Triclinic Cu2ZnGeTe2Se2 from first principles

This crystal was modelled from Cu2ZnGeTe4 (I-4) by replacing 50% of the Te by Se in an ordered pattern.

The geometry is from r2SCAN (our DFT code, 500 eV cutoff). Values from the hybrid HSE06 (our DFT code) and PBEsol (our DFT code) follow a separate relaxation.

Computing times, on virtual CPUs of a shared AMD EPYC server
Method | k-points | One run
r2SCAN (our DFT code) | 8×8×8 | 3.3 min on 4 CPUs
PBEsol (our DFT code) | 8×8×8 | 4 min on 2 CPUs
rSCAN (GPAW) | 8×8×8 | not given
HSE06 (our DFT code) | 8×8×8 | 3 min on 16 CPUs
TPSSh (VASP) | 3×3×3 | not given
One run is the wall time to compute the 8-atom cell from scratch, at fixed geometry with those k-points, plus any analysis of its bands, orbitals and charges, which differs between methods. Semilocal runs correct the energies, forces and stresses of TPSSh (VASP) for a coarse k-mesh, and a single run's time leaves them out.

Spin-orbit coupling is left out of the properties listed below, though the crystal holds Te.

The crystal is triclinic (P1). Its primitive cell in POSCAR format:
Cu2ZnGeTe2Se2
1.0
-2.8737 2.9014 5.7567
2.9368 -2.9126 5.7942
2.8735 2.9124 -5.7623
Cu Zn Ge Se Te
2 1 1 2 2
Direct
0.998 0.0274 0.0258
0.2293 0.7497 0.4791
0.4999 0.4734 0.973
0.771 0.2487 0.5196
0.8841 0.374 0.0045
0.1226 0.1166 0.4915
0.6312 0.6349 0.5114
0.3639 0.8753 0.9951

Zn has 2 Se at 2.46 to 2.47 and 2 Te at 2.62 to 2.63 Å; Cu has 2 Se at 2.40 to 2.43 and 2 Te at 2.55 to 2.58 Å; Ge has 2 Se at 2.44 and 2 Te at 2.62 to 2.63 Å.

Band gap (eV): r2SCAN gives 0.23, HSE06 gives 0.99, PBEsol gives 0.00
Formation energy (eV/atom): r2SCAN gives −0.322, HSE06 gives −0.391, PBEsol gives −0.229
Volume per atom (Å³): r2SCAN gives 24.39, HSE06 gives 24.73, PBEsol gives 23.87
Harmonic-mean hole mass (m_e): HSE06 gives 0.22

The r2SCAN gap is so narrow that the bands may be crossed or inverted. r2SCAN+D3(BJ) in our DFT code has no result, as its electronic state failed the program's own checks.

At 0 K, r2SCAN finds no imaginary vibration at the zone centre. Its r2SCAN energy of mixing from Cu2ZnGeTe4 and Cu2ZnGeSe4 in the I-4 structure is +13 meV/atom.